Relaxed structures: Ge3N4

In Ge3N4, every Ge atom was replaced by Si or Sn. Each began in the structure of Ge3N4, and the atoms and the lattice relaxed within its symmetry.

Ge3N4 (P63/m), relaxed in rSCAN (VASP):
{"group": "P6_3/m", "cell": {"a": 8.039, "c": 3.079}, "sites": [["Ge", "6h", 0.1704, 0.4064, 0.75], ["N", "2d", "1/3", "2/3", 0.75], ["N", "6h", 0.0269, 0.3303, 0.25]]}

Si3N4 (P63/m), relaxed in rSCAN (VASP):
{"group": "P6_3/m", "cell": {"a": 7.593, "c": 2.901}, "sites": [["N", "2d", "1/3", "2/3", 0.75], ["N", "6h", 0.0313, 0.3303, 0.25], ["Si", "6h", 0.1755, 0.406, 0.75]]}

Sn3N4 (P63/m), relaxed in rSCAN (VASP):
{"group": "P6_3/m", "cell": {"a": 8.847, "c": 3.435}, "sites": [["N", "2d", "1/3", "2/3", 0.75], ["N", "6h", 0.0164, 0.3293, 0.25], ["Sn", "6h", 0.159, 0.4074, 0.75]]}

Sn3N4 (P63/m), relaxed in PBEsol (SIESTA):
{"group": "P6_3/m", "cell": {"a": 8.885, "c": 3.468}, "sites": [["N", "2d", "1/3", "2/3", 0.75], ["N", "6h", 0.0009, 0.3321, 0.25], ["Sn", "6h", 0.1453, 0.4108, 0.75]]}
